Relaxed structures from a DFT study of InGaZnO4 (R3m) with W on 25% of the Ga sites (3.1×10²¹ cm⁻³); crystal with Ga and Zn in separate layers, periodic array of neutral dopants, at the undoped r2SCAN lattice

They can include metastable forms, forms that only their symmetry keeps from distorting, and reference structures, such as a clean host or a free molecule. Many lattices were held, and may come from another functional.

A doped cell (Ga3In4WZn4O16, net moment 2.3 μB), relaxed in r2SCAN on the undoped crystal's lattice:
{"group": "R3m", "cell": {"a": 6.621, "c": 25.765}, "sites": [["Ga", "9b", 0.0038, 0.5019, 0.0683], ["In", "3a", 0, 0, 0.2847], ["In", "9b", 0.0025, 0.5012, 0.2832], ["O", "3a", 0, 0, 0.15], ["O", "3a", 0, 0, 0.4028], ["O", "3a", 0, 0, 0.5757], ["O", "3a", 0, 0, 0.9899], ["O", "9b", 0.0063, 0.5031, 0.4026], ["O", "9b", 0.1671, 0.3342, 0.9106], ["O", "9b", 0.1672, 0.3344, 0.3266], ["O", "9b", 0.1672, 0.3345, 0.4778], ["W", "3a", 0, 0, 0.0693], ["Zn", "3a", 0, 0, 0.4998], ["Zn", "9b", 0.0048, 0.5024, 0.5022]]}

A doped cell (3 Ga, 4 In, 16 O, 1 W and 4 Zn atoms, net moment 2.6 μB), relaxed in r2SCAN on the undoped crystal's lattice:
28
Lattice="-3.3106 5.7342 0 6.6213 0 0 0 -3.8228 -8.5883" pbc="T T T"
O 1.593 0.992 -8.157
O 0.05 -1.94 -8.02
O 3.335 -1.905 -8.035
O -1.649 0.931 -8.035
Ga 0.054 -1.943 -6.071
O 5.02 -0.987 -6.091
O 1.726 -0.914 -6.099
W 1.41 1.097 -6.111
O 3.31 1.83 -6.099
Ga 3.343 -1.822 -6.045
Ga -1.717 0.883 -6.045
O -0.238 2.049 -5.994
O 4.936 0.933 -4.088
O 1.568 1.006 -4.066
O 3.339 3.807 -4.143
O 0.005 3.86 -4.088
In 4.961 -0.953 -3.022
In 1.637 -0.945 -3.042
In -0.047 1.938 -2.983
In 3.292 1.921 -3.042
O -0.014 -0.007 -1.978
O 3.271 0.023 -2.01
O -1.682 2.883 -1.964
O 1.655 2.882 -1.978
Zn 3.225 0.049 -0.088
Zn -1.617 2.845 -0.004
Zn 1.683 2.86 -0.028
Zn -3.291 5.713 -0.028
